Relaxed structures: HgS

Films of HgS with (10-10) faces were cut to different thicknesses. Each has the bulk's composition, and bare surfaces. The in-plane lattice was held at the bulk's, and all atoms relaxed.

HgS (P63mc), relaxed in WC (SIESTA):
{"group": "P6_3mc", "cell": {"a": 4.203, "c": 6.745}, "sites": [["Hg", "2b", "1/3", "2/3", 0.9964], ["S", "2b", "1/3", "2/3", 0.3786]]}

The (10-10) surface of HgS (P63mc), 3.6 Å film, relaxed in r2SCAN (VASP):
4
Lattice="4.2013 0 0 0 6.8545 0 0 0 14.2028" pbc="T T F"
S 2.101 4.449 6.236
Hg 0 3.262 6.918
Hg 2.101 6.689 7.285
S 0 1.022 7.967

The (10-10) surface of HgS (P63mc), 3.6 Å film, relaxed in PBEsol (Quantum ESPRESSO):
4
Lattice="4.1631 0 0 0 6.7853 0 0 0 14.2028" pbc="T T F"
S 2.082 4.406 6.234
Hg 0 3.227 6.909
Hg 2.082 6.62 7.294
S 0 1.013 7.968

The (10-10) surface of HgS (P63mc), 3.6 Å film, relaxed in WC (SIESTA):
4
Lattice="4.2021 0 0 0 6.7473 0 0 0 14.2028" pbc="T T F"
S 2.101 4.372 6.187
Hg 0 3.218 6.912
Hg 2.101 6.592 7.291
S 0 0.999 8.016

The (10-10) surface of HgS (P63mc), 7.2 Å film, relaxed in r2SCAN (VASP):
8
Lattice="4.2013 0 0 0 6.8545 0 0 0 17.8112" pbc="T T F"
S 2.101 4.392 6.189
Hg 0 3.446 7.193
Hg 2.101 6.602 7.24
S 0 0.984 7.925
S 0 4.411 9.886
Hg 0 0.018 10.619
Hg 2.101 3.174 10.571
S 2.101 0.964 11.622

The (10-10) surface of HgS (P63mc), 7.2 Å film, relaxed in PBEsol (Quantum ESPRESSO):
8
Lattice="4.1631 0 0 0 6.7853 0 0 0 17.8112" pbc="T T F"
S 2.082 4.315 6.228
Hg 2.082 6.526 7.229
Hg 0 3.464 7.313
S 0 0.962 7.91
S 0 4.354 9.901
Hg 0 0.072 10.498
Hg 2.082 3.133 10.582
S 2.082 0.922 11.583

The (10-10) surface of HgS (P63mc), 7.2 Å film, relaxed in WC (SIESTA):
8
Lattice="4.2021 0 0 0 6.7473 0 0 0 17.8112" pbc="T T F"
S 2.101 4.217 6.219
Hg 2.101 6.445 7.235
Hg 0 3.565 7.443
S 0 0.954 7.855
S 0 4.328 9.956
Hg 0 0.192 10.368
Hg 2.101 3.072 10.576
S 2.101 0.843 11.593

The (10-10) surface of HgS (P63mc), 10.8 Å film, relaxed in r2SCAN (VASP):
12
Lattice="4.2013 0 0 0 6.8545 0 0 0 21.4197" pbc="T T F"
S 2.101 4.304 6.217
Hg 2.101 6.554 7.157
Hg 0 3.519 7.364
S 0 0.943 7.831
S 0 4.351 9.939
Hg 0 0.035 10.357
Hg 2.101 3.462 11.063
S 2.101 0.923 11.481
S 2.101 4.371 13.589
Hg 2.101 0.092 14.055
Hg 0 3.127 14.262
S 0 0.877 15.203

The (10-10) surface of HgS (P63mc), 10.8 Å film, relaxed in PBEsol (Quantum ESPRESSO):
12
Lattice="4.1631 0 0 0 6.7853 0 0 0 21.4197" pbc="T T F"
S 2.082 4.234 6.275
Hg 2.082 6.485 7.167
Hg 0 3.52 7.467
S 0 0.936 7.822
S 0 4.289 9.982
Hg 0 0.045 10.287
Hg 2.082 3.438 11.132
S 2.082 0.896 11.438
S 2.082 4.328 13.597
Hg 2.082 0.127 13.953
Hg 0 3.092 14.253
S 0 0.841 15.145

The (10-10) surface of HgS (P63mc), 10.8 Å film, relaxed in WC (SIESTA):
12
Lattice="4.2021 0 0 0 6.7473 0 0 0 21.4197" pbc="T T F"
S 2.101 4.168 6.222
Hg 2.101 6.407 7.206
Hg 0 3.538 7.461
S 0 0.924 7.801
S 0 4.269 9.968
Hg 0 0.093 10.26
Hg 2.101 3.467 11.16
S 2.101 0.895 11.452
S 2.101 4.297 13.619
Hg 2.101 0.164 13.959
Hg 0 3.034 14.214
S 0 0.795 15.198

The (10-10) surface of HgS (P63mc), 14.4 Å film, relaxed in r2SCAN (VASP):
16
Lattice="4.2013 0 0 0 6.8545 0 0 0 25.0281" pbc="T T F"
S 2.101 4.256 6.23
Hg 2.101 6.529 7.108
Hg 0 3.542 7.431
S 0 0.924 7.766
S 0 4.317 9.977
Hg 0 0.022 10.253
Hg 2.101 3.489 11.169
S 2.101 0.911 11.395
S 2.101 4.338 13.633
Hg 2.101 0.062 13.859
Hg 0 3.449 14.775
S 0 0.89 15.051
S 0 4.351 17.262
Hg 0 0.115 17.598
Hg 2.101 3.102 17.92
S 2.101 0.829 18.798

The (10-10) surface of HgS (P63mc), 14.4 Å film, relaxed in PBEsol (Quantum ESPRESSO):
16
Lattice="4.1631 0 0 0 6.7853 0 0 0 25.0281" pbc="T T F"
S 2.082 4.203 6.293
Hg 2.082 6.468 7.146
Hg 0 3.528 7.513
S 0 0.924 7.79
S 0 4.264 10.018
Hg 0 0.026 10.234
Hg 2.082 3.448 11.209
S 2.082 0.889 11.389
S 2.082 4.282 13.639
Hg 2.082 0.055 13.819
Hg 0 3.418 14.794
S 0 0.872 15.01
S 0 4.316 17.238
Hg 0 0.135 17.515
Hg 2.082 3.075 17.882
S 2.082 0.81 18.735

The (10-10) surface of HgS (P63mc), 14.4 Å film, relaxed in WC (SIESTA):
16
Lattice="4.2021 0 0 0 6.7473 0 0 0 25.0281" pbc="T T F"
S 2.101 4.135 6.222
Hg 2.101 6.386 7.175
Hg 0 3.525 7.473
S 0 0.903 7.76
S 0 4.244 9.977
Hg 0 0.065 10.213
Hg 2.101 3.468 11.196
S 2.101 0.889 11.389
S 2.101 4.263 13.639
Hg 2.101 0.095 13.832
Hg 0 3.439 14.815
S 0 0.87 15.051
S 0 4.277 17.268
Hg 0 0.151 17.555
Hg 2.101 3.013 17.853
S 2.101 0.762 18.806
